Crystal record: CdZn3SiO6 (R3m)

CdZn3SiO6 was built from CdZn3SnO6 (R3m; itself made from Zn3In2O6 by substitution) by replacing Sn by Si.

The geometry is from r2SCAN (our DFT code, 500 eV cutoff) under symmetry constraints. Values from the hybrid HSE06 (our DFT code) and PBEsol (our DFT code) follow a separate relaxation.

Computing times, on virtual CPUs of a shared AMD EPYC server
Method | k-points | One run
r2SCAN (our DFT code) | 8×8×8 | 1.7 min on 1 CPU
PBEsol (our DFT code) | 8×8×8 | 50 s on 1 CPU
r2SCAN+D3(BJ) (our DFT code) | 8×8×8 | 51 s on 1 CPU
HSE06 (our DFT code) | 5×5×5 | 57 s on 2 CPUs
PBEsol0+SOC (our DFT code) | 5×5×5 | 1.9 min on 8 CPUs
One run is the wall time to compute the 11-atom cell from scratch, at fixed geometry with those k-points, plus any analysis of its bands, orbitals and charges, which differs between methods. Semilocal runs correct the energies, forces and stresses of HSE06 (our DFT code) and PBEsol0+SOC (our DFT code) for a coarse k-mesh, and a single run's time leaves them out.

A machine-learned potential finds that this structure, once disturbed, distorts and gains at least 193 meV per atom. The HSE06 k-mesh is coarse, which can put its gap about 0.05 eV off.

data_CdZn3SiO6
_symmetry_space_group_name_H-M 'R3m'
_symmetry_Int_Tables_number 160
_cell_length_a 3.178
_cell_length_b 3.178
_cell_length_c 42.654
_cell_angle_alpha 90
_cell_angle_beta 90
_cell_angle_gamma 120
loop_
_atom_site_label
_atom_site_fract_x
_atom_site_fract_y
_atom_site_fract_z
O1 0 0 0.0747
O2 0 0 0.9428
O3 0 0 0.8182
O4 0 0 0.2135
O5 0 0 0.6791
O6 0 0 0.3131
Zn1 0 0 0.7244
Zn2 0 0 0.2589
Zn3 0 0 0.8632
Cd1 0 0 0.1256
Si1 0 0 0.9865

Property | r2SCAN | HSE06 | PBEsol
Band gap (eV) | 0.79 | 1.92 | 0.33
Formation energy (eV/atom) | −1.542 | −1.420 | −1.435
Volume per atom (Å³) | 11.31 | 11.35 | 11.30
Harmonic-mean electron mass (m_e) | 0.213 | 0.279 | 0.132
Harmonic-mean hole mass (m_e) | 0.73 | 0.98 | 0.41
Highest TO phonon at Γ (cm⁻¹) | 678 | n/a | 647

In r2SCAN the gap is direct; the valence edge is mainly O p. VdW-DF2 in the program VASP disagrees on the volume per atom, giving 12.50 Å³. The hybrid PBEsol0+SOC in our DFT code disagrees on the band gap, giving 2.58 eV.

At 0 K, r2SCAN finds no imaginary vibration at the zone centre, though PBEsol finds it unstable against strain.